Relaxed structures: Co2NiSi6

In Co2NiSi6, one Si atom in 24 (next to 4 Co) was replaced by Ga or Ge. All runs used one cell of 36 atoms, in which the atoms and the lattice relaxed.

Ga substituting for Si (next to 4 Co) in Co2NiSi6 (P-3m1), 1 in 24, relaxed in r2SCAN (VASP):
{"group": "P3m1", "cell": {"a": 7.535, "c": 9.291}, "sites": [["Co", "1a", 0, 0, 0.6763], ["Co", "1b", "1/3", "2/3", 0.3338], ["Co", "3d", 0.0007, 0.5004, 0.6678], ["Co", "3d", 0.3412, 0.1706, 0.3291], ["Ga", "1a", 0, 0, 0.4204], ["Ni", "1c", "2/3", "1/3", 0.9966], ["Ni", "3d", 0.1674, 0.3347, 0.0008], ["Si", "1a", 0, 0, 0.9163], ["Si", "1b", "1/3", "2/3", 0.0891], ["Si", "1b", "1/3", "2/3", 0.5816], ["Si", "1c", "2/3", "1/3", 0.2507], ["Si", "1c", "2/3", "1/3", 0.7436], ["Si", "3d", 0.0001, 0.5001, 0.4191], ["Si", "3d", 0.0006, 0.5003, 0.912], ["Si", "3d", 0.1669, 0.3338, 0.7463], ["Si", "3d", 0.1673, 0.3346, 0.2547], ["Si", "3d", 0.3339, 0.1669, 0.086], ["Si", "3d", 0.3342, 0.1671, 0.5813]]}

Ga substituting for Si (next to 4 Co) in Co2NiSi6 (P-3m1), 1 in 24, relaxed in PBEsol (VASP):
{"group": "P3m1", "cell": {"a": 7.534, "c": 9.293}, "sites": [["Co", "1a", 0, 0, 0.6763], ["Co", "1b", "1/3", "2/3", 0.334], ["Co", "3d", 0.0007, 0.5004, 0.6676], ["Co", "3d", 0.3413, 0.1706, 0.3292], ["Ga", "1a", 0, 0, 0.4204], ["Ni", "1c", "2/3", "1/3", 0.9965], ["Ni", "3d", 0.1674, 0.3348, 0.0009], ["Si", "1a", 0, 0, 0.9162], ["Si", "1b", "1/3", "2/3", 0.0894], ["Si", "1b", "1/3", "2/3", 0.5817], ["Si", "1c", "2/3", "1/3", 0.2505], ["Si", "1c", "2/3", "1/3", 0.7435], ["Si", "3d", 0.0006, 0.5003, 0.9118], ["Si", "3d", 0.1669, 0.3338, 0.7464], ["Si", "3d", 0.1672, 0.3344, 0.2548], ["Si", "3d", 0.3339, 0.1669, 0.5813], ["Si", "3d", 0.334, 0.167, 0.0862], ["Si", "3d", 0.5, 0, 0.419]]}

Ge substituting for Si (next to 4 Co) in Co2NiSi6 (P-3m1), 1 in 24, relaxed in r2SCAN (VASP):
{"group": "P3m1", "cell": {"a": 7.533, "c": 9.282}, "sites": [["Co", "1a", 0, 0, 0.6721], ["Co", "1b", "1/3", "2/3", 0.3329], ["Co", "3d", 0.0005, 0.5002, 0.6679], ["Co", "3d", 0.3372, 0.1686, 0.3308], ["Ge", "1a", 0, 0, 0.4199], ["Ni", "1c", "2/3", "1/3", 0.9989], ["Ni", "3d", 0.1669, 0.3339, 0.9999], ["Si", "1a", 0, 0, 0.914], ["Si", "1b", "1/3", "2/3", 0.0877], ["Si", "1b", "1/3", "2/3", 0.5814], ["Si", "1c", "2/3", "1/3", 0.2531], ["Si", "1c", "2/3", "1/3", 0.7457], ["Si", "3d", 0, 0.5, 0.419], ["Si", "3d", 0.0001, 0.5, 0.9121], ["Si", "3d", 0.1668, 0.3337, 0.7459], ["Si", "3d", 0.1681, 0.3363, 0.2529], ["Si", "3d", 0.3336, 0.1668, 0.087], ["Si", "3d", 0.3366, 0.1683, 0.5827]]}

Ge substituting for Si (next to 4 Co) in Co2NiSi6 (P-3m1), 1 in 24, relaxed in PBEsol (VASP):
{"group": "P3m1", "cell": {"a": 7.532, "c": 9.287}, "sites": [["Co", "1a", 0, 0, 0.672], ["Co", "1b", "1/3", "2/3", 0.3331], ["Co", "3d", 0.0005, 0.5002, 0.6677], ["Co", "3d", 0.3372, 0.1686, 0.3309], ["Ge", "1a", 0, 0, 0.4196], ["Ni", "1c", "2/3", "1/3", 0.9989], ["Ni", "3d", 0.1669, 0.3339, 0.9999], ["Si", "1a", 0, 0, 0.9139], ["Si", "1b", "1/3", "2/3", 0.0878], ["Si", "1b", "1/3", "2/3", 0.5814], ["Si", "1c", "2/3", "1/3", 0.2532], ["Si", "1c", "2/3", "1/3", 0.7457], ["Si", "3d", 0.0001, 0.5, 0.9119], ["Si", "3d", 0.1668, 0.3337, 0.7459], ["Si", "3d", 0.1681, 0.3362, 0.253], ["Si", "3d", 0.3336, 0.1668, 0.0872], ["Si", "3d", 0.3365, 0.1682, 0.5827], ["Si", "3d", 0.5, 0, 0.4189]]}
